Relaxed structures: Li2PbGeCl6

In Li2PbGeCl6, one Li atom in 6 (site 1 of 2) was replaced by Na, Ni or Zn. All runs used one cell of 30 atoms, in which the atoms and the lattice relaxed.

Na substituting for Li (site 1 of 2) in Li2PbGeCl6 (R3), 1 in 6, relaxed in r2SCAN:
30
Lattice="3.4643 6.0003 0 -3.4643 6.0003 0 0 0 18.5082" pbc="T T T"
Ge 0 4 0.04
Cl 0.627 2.168 1.493
Cl -1.9 4.373 1.493
Cl 1.273 5.46 1.493
Pb 0 8 2.815
Li 0 4 3.593
Cl -0.686 6.064 4.617
Cl 2.02 8.374 4.617
Cl -1.334 9.563 4.617
Ge 0 0 6.18
Li 0 8 6.232
Cl 1.558 6.475 7.605
Cl -2.1 7.413 7.605
Cl 0.542 10.113 7.605
Pb 0 4 8.85
Li 0 0 9.693
Cl -0.681 2.08 10.672
Cl 2.003 4.371 10.672
Cl -1.323 5.55 10.672
Ge 0 8 12.223
Li 0 4 12.284
Cl 0.587 6.124 13.646
Cl -1.918 8.431 13.646
Cl 1.332 9.447 13.646
Pb 0 0 14.942
Li 0 8 15.762
Cl -1.376 6.276 16.715
Cl 2.181 7.671 16.715
Cl -0.805 10.054 16.715
Na 0 0 18.483

Na substituting for Li (site 1 of 2) in Li2PbGeCl6 (R3), 1 in 6, relaxed in PBEsol:
30
Lattice="3.3977 5.8849 0 -3.3977 5.8849 0 0 0 18.0308" pbc="T T T"
Na 0 0 0.036
Cl 0.742 2.157 1.446
Cl -1.901 4.163 1.446
Cl 1.158 5.449 1.446
Pb 0 7.847 2.722
Li 0 3.923 3.395
Cl -0.814 5.925 4.555
Cl 2.072 8.102 4.555
Cl -1.257 9.513 4.555
Ge 0 0 5.897
Li 0 7.847 6.129
Cl 1.479 6.272 7.442
Cl -2.103 7.353 7.442
Cl 0.624 9.915 7.442
Pb 0 3.923 8.575
Li 0 0 9.372
Cl -0.804 2.034 10.449
Cl 2.039 4.171 10.449
Cl -1.234 5.565 10.449
Ge 0 7.847 11.777
Li 0 3.923 12.016
Cl 0.675 6.008 13.32
Cl -1.929 8.181 13.32
Cl 1.255 9.35 13.32
Pb 0 0 14.523
Li 0 7.847 15.282
Cl -1.262 6.039 16.335
Cl 2.197 7.657 16.335
Cl -0.934 9.844 16.335
Ge 0 3.923 17.876

Ni substituting for Li (site 1 of 2) in Li2PbGeCl6 (R3), 1 in 6, spin-polarized, relaxed in r2SCAN:
30
Lattice="3.4361 5.9514 0 -3.4361 5.9514 0 0 0 18.0329" pbc="T T T"
Ni 0 0 0.078
Cl 0.503 2.024 1.32
Cl -1.935 4.504 1.32
Cl 1.432 5.375 1.32
Pb 0 7.935 2.513
Li 0 3.968 3.426
Cl -0.693 6.031 4.382
Cl 1.995 8.287 4.382
Cl -1.302 9.487 4.382
Ge 0 0 5.918
Li 0 7.935 5.956
Cl 1.533 6.414 7.368
Cl -2.084 7.369 7.368
Cl 0.551 10.023 7.368
Pb 0 3.968 8.595
Li 0 0 9.413
Cl -0.694 2.054 10.441
Cl 2.005 4.323 10.441
Cl -1.31 5.526 10.441
Li 0 3.968 12.019
Ge 0 7.935 11.975
Cl 0.539 6.054 13.429
Cl -1.899 8.409 13.429
Cl 1.36 9.343 13.429
Pb 0 0 14.664
Li 0 7.935 15.43
Cl -1.451 6.349 16.508
Cl 2.099 7.471 16.508
Cl -0.648 9.985 16.508
Ge 0 3.968 17.94

Ni substituting for Li (site 1 of 2) in Li2PbGeCl6 (R3), 1 in 6, spin-polarized, relaxed in PBEsol:
30
Lattice="3.3621 5.8233 0 -3.3621 5.8233 0 0 0 17.6566" pbc="T T T"
Ni 0 0 0.024
Cl 0.568 1.966 1.307
Cl -1.944 4.348 1.307
Cl 1.376 5.332 1.307
Pb 0 7.764 2.4
Li 0 3.882 3.288
Cl -0.81 5.895 4.328
Cl 2.024 7.998 4.328
Cl -1.214 9.4 4.328
Ge 0 0 5.662
Li 0 7.764 5.872
Cl 1.451 6.206 7.236
Cl -2.075 7.287 7.236
Cl 0.625 9.8 7.236
Pb 0 3.882 8.38
Li 0 0 9.136
Cl -0.81 1.997 10.273
Cl 2.038 4.123 10.273
Cl -1.228 5.527 10.273
Ge 0 7.764 11.604
Li 0 3.882 11.819
Cl 0.612 5.915 13.182
Cl -1.908 8.159 13.182
Cl 1.296 9.219 13.182
Pb 0 0 14.34
Li 0 7.764 15.023
Cl -1.351 6.129 16.232
Cl 2.092 7.412 16.232
Cl -0.741 9.752 16.232
Ge 0 3.882 17.452

Zn substituting for Li (site 1 of 2) in Li2PbGeCl6 (R3), 1 in 6, spin-polarized, relaxed in r2SCAN:
30
Lattice="3.4239 5.9304 0 -3.4239 5.9304 0 0 0 18.0981" pbc="T T T"
Cl 0.546 2.007 1.413
Cl -1.959 4.454 1.413
Cl 1.413 5.4 1.413
Pb 0 7.907 2.558
Li 0 3.954 3.484
Cl -0.705 6.005 4.452
Cl 2 8.247 4.452
Cl -1.294 9.469 4.452
Ge 0 0 5.956
Li 0 7.907 6.001
Cl 1.524 6.392 7.426
Cl -2.074 7.346 7.426
Cl 0.551 9.984 7.426
Pb 0 3.954 8.575
Li 0 0 9.485
Cl -0.73 2.065 10.476
Cl 2 4.265 10.476
Cl -1.27 5.53 10.476
Li 0 3.954 12.001
Ge 0 7.907 12.033
Cl 0.465 6.016 13.531
Cl -1.871 8.45 13.531
Cl 1.405 9.256 13.531
Pb 0 0 13.636
Li 0 7.907 15.771
Cl -1.356 6.201 16.72
Cl 2.155 7.586 16.72
Cl -0.8 9.934 16.72
Zn 0 0 17.769
Ge 0 3.954 18.018

Zn substituting for Li (site 1 of 2) in Li2PbGeCl6 (R3), 1 in 6, spin-polarized, relaxed in PBEsol:
30
Lattice="3.3646 5.8277 0 -3.3646 5.8277 0 0 0 17.7079" pbc="T T T"
Cl 0.586 1.945 1.379
Cl -1.973 4.348 1.379
Cl 1.387 5.362 1.379
Pb 0 7.77 2.466
Li 0 3.885 3.356
Cl -0.786 5.895 4.384
Cl 2.016 8.027 4.384
Cl -1.231 9.388 4.384
Ge 0 0 5.736
Li 0 7.77 5.928
Cl 1.465 6.233 7.297
Cl -2.064 7.27 7.297
Cl 0.599 9.807 7.297
Pb 0 3.885 8.418
Li 0 0 9.204
Cl -0.792 2 10.345
Cl 2.029 4.142 10.345
Cl -1.236 5.514 10.345
Ge 0 7.77 11.664
Li 0 3.885 11.85
Pb 0 0 13.311
Cl 0.493 5.909 13.293
Cl -1.858 8.274 13.293
Cl 1.365 9.128 13.293
Li 0 7.77 15.217
Cl -1.314 6.018 16.313
Cl 2.175 7.508 16.313
Cl -0.86 9.785 16.313
Zn 0 0 17.477
Ge 0 3.885 17.482
